Relaxed structures: Ga2O3

In Ga2O3, one Ga atom in 16 was replaced by Sn or Gd. All runs used one cell of 40 atoms, in which the atoms and the lattice relaxed.

Sn substituting for Ga in Ga2O3 (R-3c), 1 in 16, relaxed in PBEsol (VASP):
{"group": "R3", "cell": {"a": 10.121, "c": 13.58}, "sites": [["Ga", "3a", 0, 0, 0.1435], ["Ga", "3a", 0, 0, 0.3538], ["Ga", "3a", 0, 0, 0.6373], ["Ga", "9b", 0.0003, 0.5012, 0.3569], ["Ga", "9b", 0.0025, 0.5013, 0.8568], ["Ga", "9b", 0.0084, 0.5043, 0.1434], ["Ga", "9b", 0.1672, 0.338, 0.9795], ["O", "9b", 0.0003, 0.8499, 0.25], ["O", "9b", 0.0141, 0.8332, 0.5827], ["O", "9b", 0.015, 0.1817, 0.0828], ["O", "9b", 0.0157, 0.6817, 0.0844], ["O", "9b", 0.0161, 0.3336, 0.5827], ["O", "9b", 0.1563, 0.004, 0.7482], ["O", "9b", 0.1567, 0.6812, 0.5857], ["O", "9b", 0.1695, 0.4856, 0.0829], ["Sn", "3a", 0, 0, 0.8569]]}
